Relaxed structures: Cu3Si2

Shear strain was applied to Cu3Si2 between [0001] and [1-100]. The strain is the decrease of the right angle between them, in hundredths of a radian. Only the atoms relaxed in the strained cells.

Cu3Si2 (R-3m), relaxed in HSE06 (our DFT code):
{"group": "R-3m", "cell": {"a": 2.711, "c": 29.73}, "sites": [["Cu", "3a", 0, 0, 0], ["Cu", "6c", 0, 0, 0.2013], ["Si", "6c", 0, 0, 0.4004]]}

Cu3Si2 (R-3m), relaxed in vdW-DF2 (SIESTA):
{"group": "R-3m", "cell": {"a": 2.807, "c": 30.483}, "sites": [["Cu", "3a", 0, 0, 0], ["Cu", "6c", 0, 0, 0.2003], ["Si", "6c", 0, 0, 0.4007]]}

Cu3Si2 (R-3m), +1.12% shear strain between [0001] and [1-100], relaxed in r2SCAN (our DFT code):
{"group": "C2/m", "cell": {"a": 4.644, "b": 2.681, "c": 9.903, "beta": 98.35}, "sites": [["Cu", "2a", 0, 0, 0], ["Cu", "4i", 0.2023, 0, 0.6035], ["Si", "4i", 0.0994, 0.5, 0.7982]]}

Cu3Si2 (R-3m), +1.12% shear strain between [0001] and [1-100], relaxed in PBEsol (our DFT code):
{"group": "C2/m", "cell": {"a": 4.643, "b": 2.681, "c": 9.861, "beta": 98.39}, "sites": [["Cu", "2a", 0, 0, 0], ["Cu", "4i", 0.2021, 0, 0.6033], ["Si", "4i", 0.0993, 0.5, 0.798]]}

Cu3Si2 (R-3m), +1.12% shear strain between [0001] and [1-100], relaxed in HSE06 (our DFT code):
{"group": "C2/m", "cell": {"a": 4.696, "b": 2.711, "c": 10.015, "beta": 98.35}, "sites": [["Cu", "2a", 0, 0, 0], ["Cu", "4i", 0.2024, 0, 0.604], ["Si", "4i", 0.0994, 0.5, 0.7988]]}

Cu3Si2 (R-3m), +1.12% shear strain between [0001] and [1-100], relaxed in vdW-DF2 (SIESTA):
{"group": "C2/m", "cell": {"a": 4.861, "b": 2.807, "c": 10.273, "beta": 98.43}, "sites": [["Cu", "2a", 0, 0, 0], ["Cu", "4i", 0.2003, 0, 0.601], ["Si", "4i", 0.0986, 0.5, 0.7981]]}

Cu3Si2 (R-3m), +2.25% shear strain between [0001] and [1-100], relaxed in r2SCAN (our DFT code):
{"group": "C2/m", "cell": {"a": 4.644, "b": 2.681, "c": 9.886, "beta": 97.72}, "sites": [["Cu", "2a", 0, 0, 0], ["Cu", "4i", 0.2037, 0, 0.6036], ["Si", "4i", 0.0996, 0.5, 0.7982]]}

Cu3Si2 (R-3m), +2.25% shear strain between [0001] and [1-100], relaxed in PBEsol (our DFT code):
{"group": "C2/m", "cell": {"a": 4.643, "b": 2.681, "c": 9.845, "beta": 97.75}, "sites": [["Cu", "2a", 0, 0, 0], ["Cu", "4i", 0.2033, 0, 0.6033], ["Si", "4i", 0.0995, 0.5, 0.798]]}

Cu3Si2 (R-3m), +2.25% shear strain between [0001] and [1-100], relaxed in HSE06 (our DFT code):
{"group": "C2/m", "cell": {"a": 4.696, "b": 2.711, "c": 9.998, "beta": 97.72}, "sites": [["Cu", "2a", 0, 0, 0], ["Cu", "4i", 0.2038, 0, 0.604], ["Si", "4i", 0.0993, 0.5, 0.7988]]}

Cu3Si2 (R-3m), +2.25% shear strain between [0001] and [1-100], relaxed in vdW-DF2 (SIESTA):
{"group": "C2/m", "cell": {"a": 4.862, "b": 2.807, "c": 10.255, "beta": 97.8}, "sites": [["Cu", "2a", 0, 0, 0], ["Cu", "4i", 0.2006, 0, 0.6011], ["Si", "4i", 0.098, 0.5, 0.7982]]}

Cu3Si2 (R-3m), +3.38% shear strain between [0001] and [1-100], relaxed in r2SCAN (our DFT code):
{"group": "C2/m", "cell": {"a": 4.645, "b": 2.681, "c": 9.869, "beta": 97.08}, "sites": [["Cu", "2a", 0, 0, 0], ["Cu", "4i", 0.2054, 0, 0.6036], ["Si", "4i", 0.1001, 0.5, 0.7982]]}

Cu3Si2 (R-3m), +3.38% shear strain between [0001] and [1-100], relaxed in PBEsol (our DFT code):
{"group": "C2/m", "cell": {"a": 4.643, "b": 2.681, "c": 9.828, "beta": 97.12}, "sites": [["Cu", "2a", 0, 0, 0], ["Cu", "4i", 0.2048, 0, 0.6034], ["Si", "4i", 0.0999, 0.5, 0.7981]]}

Cu3Si2 (R-3m), +3.38% shear strain between [0001] and [1-100], relaxed in HSE06 (our DFT code):
{"group": "C2/m", "cell": {"a": 4.697, "b": 2.711, "c": 9.981, "beta": 97.08}, "sites": [["Cu", "2a", 0, 0, 0], ["Cu", "4i", 0.2055, 0, 0.6041], ["Si", "4i", 0.0995, 0.5, 0.7988]]}

Cu3Si2 (R-3m), +3.38% shear strain between [0001] and [1-100], relaxed in vdW-DF2 (SIESTA):
{"group": "C2/m", "cell": {"a": 4.862, "b": 2.807, "c": 10.238, "beta": 97.17}, "sites": [["Cu", "2a", 0, 0, 0], ["Cu", "4i", 0.2012, 0, 0.6011], ["Si", "4i", 0.098, 0.5, 0.7982]]}
